Crystal record: Mg4RhCu3 (P4/mmm)

This crystal was modelled from Mg4IrCu3 (P4/mmm) by replacing Ir by Rh.

Method
Our DFT code relaxed the cell in r2SCAN, with our DFT code's soft PAW datasets, plane waves to 500 eV, Gaussian smearing of 0.1 eV. A copy was also relaxed with PBEsol (our DFT code) and the machine-learned potential PET-MAD-S 1.6.

Computing times, on virtual CPUs of a shared AMD EPYC server
Method | k-points | One run
r2SCAN (our DFT code) | 8×8×6 | 53 s on 1 CPU
PBEsol (our DFT code) | 8×8×6 | 41 s on 1 CPU
MS0 (VASP) | 8×8×6 | not given
r2SCAN+SOC (our DFT code) | 8×8×6 | 79 s on 2 CPUs
HSE06 (our DFT code) | 7×7×5 | 61 s on 4 CPUs
PET-MAD-S 1.6 | n/a | under 1 s on 1 CPU
One run is the wall time to compute the 8-atom cell from scratch, at fixed geometry with those k-points, plus any analysis of its bands, orbitals and charges, which differs between methods.

The resistivity is only the part that phonons cause in a perfect, ordered crystal, by the Boltzmann equation with harmonic phonons and no thermal expansion. In tests, half of 74 compounds measured 1.1 to 2 times r2SCAN's value, or 1.2 to 2.1 times PBEsol's, in part from their defects. A quarter measured more, carbides often several times as much, and a few about a third less than was computed. The mean over directions is the inverse of the mean conductivity, and is near a polycrystal's value. The density of states is a broadened average over interpolated bands, and can be 20% or more from the value at the Fermi level itself.

Properties
Property | r2SCAN | PBEsol | PET-MAD-S 1.6
Formation energy (eV/atom) | −0.180 | −0.157 | −0.214
Volume per atom (Å³) | 15.03 | 14.91 | 14.88
Resistivity from phonons at 300 K (mean over directions), in μΩ cm | 8.09 | 8.56 | n/a
Bulk modulus (GPa) | n/a | 87 | 85
Density of states at E_F (states/eV per atom) | 0.41 | 0.43 | n/a

It has no band gap in r2SCAN. It has none in HSE06 either.

Stability
At 0 K, r2SCAN finds no imaginary vibration in a supercell of 144 atoms.

Structure
The crystal is tetragonal (P4/mmm). Its primitive cell in extended XYZ format, in Å:
8
Lattice="4.3696 0 0 0 4.3696 0 0 0 6.2992" pbc="T T T"
Mg 0 2.185 1.558
Mg 0 2.185 4.741
Mg 2.185 0 1.558
Mg 2.185 0 4.741
Cu 0 0 3.15
Cu 2.185 2.185 0
Cu 2.185 2.185 3.15
Rh 0 0 0